Relaxed structures: LiTiSi2O6

Films of LiTiSi2O6 with (001) faces were cut to different thicknesses. Each has the bulk's composition, and bare surfaces. The in-plane lattice was held at the bulk's, and all atoms relaxed.

LiTiSi2O6 (C2/c), spin-polarized, relaxed in r2SCAN:
{"group": "C2/c", "cell": {"a": 9.817, "b": 8.608, "c": 5.272, "beta": 109.45}, "sites": [["Li", "4e", 0, 0.2324, 0.75], ["O", "8f", 0.1216, 0.4062, 0.6627], ["O", "8f", 0.1274, 0.2606, 0.168], ["O", "8f", 0.1453, 0.0057, 0.9326], ["Si", "8f", 0.2019, 0.0933, 0.2236], ["Ti", "4e", 0, 0.4128, 0.25]]}

LiTiSi2O6 (C2/c), spin-polarized, relaxed in PBEsol:
{"group": "C2/c", "cell": {"a": 9.884, "b": 8.56, "c": 5.261, "beta": 109.63}, "sites": [["Li", "4e", 0, 0.2284, 0.75], ["O", "8f", 0.1202, 0.4047, 0.6627], ["O", "8f", 0.1279, 0.2628, 0.1737], ["O", "8f", 0.1457, 0.0124, 0.9234], ["Si", "8f", 0.2035, 0.0943, 0.2226], ["Ti", "4e", 0, 0.4143, 0.25]]}

LiTiSi2O6 (C2/c), spin-polarized, relaxed in r2SCAN+D3(BJ):
{"group": "C2/c", "cell": {"a": 9.778, "b": 8.567, "c": 5.254, "beta": 109.38}, "sites": [["Li", "4e", 0, 0.2312, 0.75], ["O", "8f", 0.1216, 0.4053, 0.6625], ["O", "8f", 0.1277, 0.2619, 0.1664], ["O", "8f", 0.1443, 0.0044, 0.9338], ["Si", "8f", 0.2015, 0.0937, 0.2239], ["Ti", "4e", 0, 0.4138, 0.25]]}

LiTiSi2O6 (C2/c), spin-polarized, relaxed in HSE06:
{"group": "C2/c", "cell": {"a": 9.637, "b": 8.877, "c": 5.338, "beta": 110.23}, "sites": [["Li", "4e", 0, 0.2525, 0.75], ["O", "8f", 0.1187, 0.4165, 0.6574], ["O", "8f", 0.1252, 0.2509, 0.1588], ["O", "8f", 0.1445, 0.0048, 0.4461], ["Si", "8f", 0.1999, 0.0879, 0.2261], ["Ti", "4e", 0, 0.4002, 0.25]]}

The (001) surface of LiTiSi2O6 (C2/c), 5.0 Å film, spin-polarized, relaxed in r2SCAN:
20
Lattice="6.5282 0.04 0 -0.8924 6.467 0 0 0 17.1963" pbc="T T F"
O 4.478 1.35 6.573
O 3.121 3.686 6.872
O 5.991 3.533 7.126
Li 3.502 6.083 7.051
Si 4.495 2.759 7.242
O 1.338 1.503 7.304
Si -0.033 6.411 7.316
Ti 1.324 3.305 7.424
O 1.277 5.503 7.88
O 5.201 6.165 8.263
O 4.31 2.681 8.933
O 1.705 3.302 9.317
Ti 1.658 5.5 9.772
O 2.537 0.835 9.892
Si 3.016 2.394 9.881
Si 5.015 6.087 9.955
Li 6.009 2.762 10.146
O 3.52 5.312 10.07
O -0.138 5.119 10.324
O 5.925 1.028 10.624

The (001) surface of LiTiSi2O6 (C2/c), 5.0 Å film, spin-polarized, relaxed in PBEsol:
20
Lattice="6.5377 -0.0001 0 -0.9335 6.4708 0 0 0 17.1963" pbc="T T F"
O 4.468 1.318 6.57
O 3.102 3.669 6.866
O 5.996 3.507 7.099
Li 3.445 6.06 7.07
Si 4.488 2.739 7.23
O 1.32 1.493 7.316
Si -0.075 6.39 7.324
Ti 1.31 3.296 7.421
O 1.258 5.492 7.88
O 5.151 6.1 8.263
O 4.319 2.685 8.934
O 1.675 3.293 9.316
Ti 1.623 5.488 9.776
O 2.546 0.82 9.881
Si 3.008 2.395 9.872
Si 4.983 6.045 9.967
Li 6.026 2.724 10.126
O 3.475 5.278 10.097
O -0.169 5.115 10.33
O 5.936 0.996 10.626

The (001) surface of LiTiSi2O6 (C2/c), 5.0 Å film, spin-polarized, relaxed in r2SCAN+D3(BJ):
20
Lattice="6.4999 0.0368 0 -0.8916 6.4386 0 0 0 17.1963" pbc="T T F"
O 4.459 1.334 6.571
O 3.11 3.679 6.863
O 5.966 3.526 7.106
Li 3.469 6.038 7.05
Si 4.478 2.745 7.234
O 1.327 1.495 7.304
Si -0.047 6.376 7.317
Ti 1.319 3.295 7.421
O 1.27 5.477 7.881
O 5.166 6.127 8.272
O 4.3 2.674 8.924
O 1.696 3.288 9.315
Ti 1.646 5.469 9.775
O 2.53 0.831 9.892
Si 3.012 2.388 9.88
Si 4.987 6.056 9.963
Li 5.997 2.764 10.146
O 3.499 5.275 10.09
O -0.145 5.085 10.334
O 5.897 1.029 10.625

The (001) surface of LiTiSi2O6 (C2/c), 5.0 Å film, spin-polarized, relaxed in HSE06:
20
Lattice="6.5471 0.2015 0 -0.7353 6.5088 0 0 0 17.1963" pbc="T T F"
O 4.666 1.526 6.471
O 3.165 3.733 6.867
Li 3.761 6.365 7.036
Si 4.598 2.895 7.214
O 6.066 3.734 7.167
Si 0.836 0.025 7.334
O 1.377 1.567 7.324
Ti 1.395 3.362 7.442
O 1.385 5.588 7.893
O 5.366 6.455 8.302
O 4.389 2.712 8.894
O 1.823 3.378 9.303
Ti 1.813 5.603 9.754
O 2.566 0.89 9.873
Si 3.107 2.432 9.862
O 3.689 5.433 10.029
Si 5.157 6.272 9.983
Li 5.994 2.803 10.161
O 0.043 5.232 10.329
O 5.825 1.132 10.725

The (001) surface of LiTiSi2O6 (C2/c), 7.4 Å film, spin-polarized, relaxed in PBEsol (doubtful):
30
Lattice="6.5377 -0.0001 0 -0.9335 6.4708 0 0 0 19.6739" pbc="T T F"
O 4.432 1.279 6.625
O 3.216 3.732 6.95
Li 3.546 5.982 7.033
Si 0.178 6.451 7.138
O 1.565 1.576 7.31
Si 4.481 2.676 7.326
O 6.017 3.388 7.345
Ti 1.377 3.354 7.426
O 1.339 5.452 7.912
O 5.402 6.345 8.183
O 4.25 2.554 9.041
O 1.674 3.307 9.357
O 3.598 5.416 9.722
Li 6.07 2.834 9.837
Ti 1.794 5.446 9.837
Si 5.081 6.092 9.751
Si 2.898 2.32 9.923
O 2.441 0.756 9.952
O -0.305 5.021 10.317
O 6.053 0.992 10.633
O 3.103 2.674 11.49
O 1.866 4.996 11.762
Ti -0.216 4.734 12.248
Si 6.141 1.238 12.347
O 0.089 2.86 12.329
O 4.535 4.666 12.364
Si 3.02 3.989 12.536
Li 3.008 0.785 12.641
O 0.829 0.138 12.723
O 4.765 0.99 13.049

The (001) surface of LiTiSi2O6 (C2/c), 7.4 Å film, spin-polarized, relaxed in r2SCAN+D3(BJ):
30
Lattice="6.4999 0.0368 0 -0.8916 6.4386 0 0 0 19.6739" pbc="T T F"
O 4.47 1.316 6.591
O 3.233 3.751 6.953
O 1.564 1.602 7.15
Li 3.459 5.995 7.083
Si 1.071 0.067 7.209
Si 4.484 2.695 7.317
Ti 1.389 3.406 7.422
O 5.985 3.447 7.366
O 1.336 5.475 7.802
O 5.419 6.439 8.243
O 4.224 2.508 9.004
O 1.66 3.252 9.35
O 3.602 5.388 9.683
Li 6.021 2.822 9.837
Ti 1.752 5.361 9.837
Si 5.036 6.088 9.772
Si 2.895 2.276 9.902
O 2.407 0.758 9.99
O -0.322 4.969 10.324
O 5.967 0.999 10.67
O 3.187 2.705 11.431
O 1.925 4.965 11.872
O 0.145 2.838 12.308
Ti -0.131 4.722 12.252
Si 6.115 1.282 12.357
Si 3.11 3.967 12.465
O 4.559 4.675 12.524
Li 3.027 0.702 12.591
O 0.839 0.158 12.721
O 4.752 1.072 13.083

The (001) surface of LiTiSi2O6 (C2/c), 7.4 Å film, spin-polarized, relaxed in HSE06:
30
Lattice="6.5471 0.2015 0 -0.7353 6.5088 0 0 0 19.6739" pbc="T T F"
O 4.643 1.431 6.513
O 3.279 3.774 6.874
Li 3.492 6.239 7.004
O 1.62 1.653 7.148
Si 1.051 0.125 7.229
Si 4.611 2.81 7.242
O 6.098 3.619 7.294
Ti 1.47 3.44 7.388
O 1.471 5.556 7.73
O 6.44 0.285 8.362
O 4.34 2.599 8.917
O 1.792 3.366 9.267
O 3.814 5.62 9.669
Si 3.019 2.379 9.844
Li 6.059 2.927 9.837
Ti 1.924 5.51 9.837
Si 5.216 6.349 9.83
O 2.498 0.888 10.005
O -0.179 5.074 10.407
O 5.981 1.179 10.757
O 3.39 2.926 11.312
O 2.035 5.068 11.944
Ti -0.06 4.765 12.286
Si 6.151 1.477 12.431
O 0.192 2.862 12.38
Si 3.266 4.079 12.445
O 4.697 4.86 12.526
Li 3.157 0.657 12.67
O 0.747 0.095 12.8
O 4.781 1.312 13.161

The (001) surface of LiTiSi2O6 (C2/c), 9.9 Å film, spin-polarized, relaxed in r2SCAN:
40
Lattice="6.5282 0.04 0 -0.8924 6.467 0 0 0 22.1515" pbc="T T F"
O 4.441 1.26 6.623
Li 3.707 5.955 6.887
O 3.224 3.667 6.985
Si 0.149 6.357 7.021
O 1.537 1.488 7.355
Si 4.487 2.626 7.358
Ti 1.391 3.246 7.436
O 6.004 3.341 7.446
O 1.323 5.4 7.979
O 5.398 6.29 8.169
O 4.244 2.473 9.063
O 1.688 3.227 9.402
Li 6.098 2.907 9.741
O 3.603 5.265 9.723
Si 5.072 5.949 9.697
Ti 1.77 5.402 9.765
Si 2.919 2.283 9.964
O 2.486 0.728 10.123
O -0.241 4.987 10.321
O 5.89 0.83 10.632
O 3.187 2.697 11.519
O 1.897 4.967 11.831
O 0.062 2.759 12.029
Si 6.157 1.244 12.188
Li 2.978 0.62 12.411
Ti -0.114 4.553 12.386
O 4.58 4.729 12.428
Si 3.112 4.045 12.454
O 0.86 0.26 12.75
O 4.833 1.054 13.088
O 2.786 3.704 13.983
O 0.332 4.554 14.172
Ti 1.157 0.241 14.715
O 3.072 0.186 14.706
Si 4.589 0.901 14.794
O 1.011 1.999 14.796
Si 1.506 3.598 15.131
O 4.96 6.327 15.167
Li 4.477 4.039 15.265
O 4.635 2.267 15.529

The (001) surface of LiTiSi2O6 (C2/c), 9.9 Å film, spin-polarized, relaxed in PBEsol:
40
Lattice="6.5377 -0.0001 0 -0.9335 6.4708 0 0 0 22.1515" pbc="T T F"
O 4.411 1.209 6.639
Li 3.628 5.908 6.94
O 3.202 3.647 6.982
Si 0.108 6.339 7.009
O 1.525 1.474 7.385
Si 4.472 2.597 7.35
Ti 1.371 3.23 7.448
O 6.006 3.301 7.403
O 1.304 5.374 7.972
O 5.349 6.212 8.154
O 4.251 2.483 9.073
O 1.657 3.218 9.408
O 3.562 5.229 9.745
Si 5.046 5.899 9.703
Li 6.099 2.853 9.779
Ti 1.73 5.386 9.763
Si 2.907 2.278 9.958
O 2.496 0.708 10.108
O -0.262 4.979 10.322
O 5.913 0.801 10.618
O 3.156 2.67 11.534
O 1.859 4.962 11.829
O 0.035 2.763 12.044
Si 6.161 1.192 12.193
Li 2.97 0.617 12.373
Si 3.089 4.043 12.449
Ti -0.133 4.556 12.389
O 4.573 4.712 12.406
O 0.874 0.253 12.743
O 4.817 0.988 13.079
O 2.785 3.729 13.997
O 0.293 4.567 14.179
Ti 1.159 0.24 14.703
O 3.062 0.169 14.748
Si 4.597 0.873 14.801
O 1.006 1.996 14.766
Si 1.489 3.603 15.142
Li 4.507 4.033 15.212
O 4.933 6.295 15.169
O 4.657 2.261 15.513

The (001) surface of LiTiSi2O6 (C2/c), 9.9 Å film, spin-polarized, relaxed in r2SCAN+D3(BJ):
40
Lattice="6.4999 0.0368 0 -0.8916 6.4386 0 0 0 22.1515" pbc="T T F"
O 4.415 1.243 6.63
Li 3.662 5.907 6.907
O 3.213 3.661 6.988
Si 0.14 6.326 7.017
O 1.531 1.481 7.357
Si 4.465 2.611 7.36
Ti 1.381 3.237 7.439
O 5.976 3.331 7.442
O 1.321 5.38 7.978
O 5.366 6.256 8.169
O 4.227 2.459 9.065
O 1.671 3.211 9.407
O 3.582 5.225 9.728
Si 5.044 5.916 9.696
Li 6.075 2.881 9.764
Ti 1.751 5.37 9.765
Si 2.905 2.273 9.967
O 2.468 0.722 10.131
O -0.242 4.958 10.317
O 5.859 0.824 10.63
O 3.176 2.683 11.522
O 1.886 4.951 11.834
O 0.068 2.748 12.021
Si 6.13 1.235 12.184
Li 2.961 0.626 12.387
Ti -0.107 4.538 12.386
O 4.562 4.721 12.423
Si 3.1 4.03 12.455
O 0.864 0.259 12.745
O 4.808 1.048 13.086
O 2.777 3.689 13.982
O 0.323 4.529 14.174
Ti 1.154 0.234 14.713
O 3.059 0.176 14.71
Si 4.57 0.896 14.791
O 1.005 1.99 14.795
Si 1.504 3.583 15.135
Li 4.481 4.039 15.245
O 4.931 6.285 15.164
O 4.62 2.265 15.521
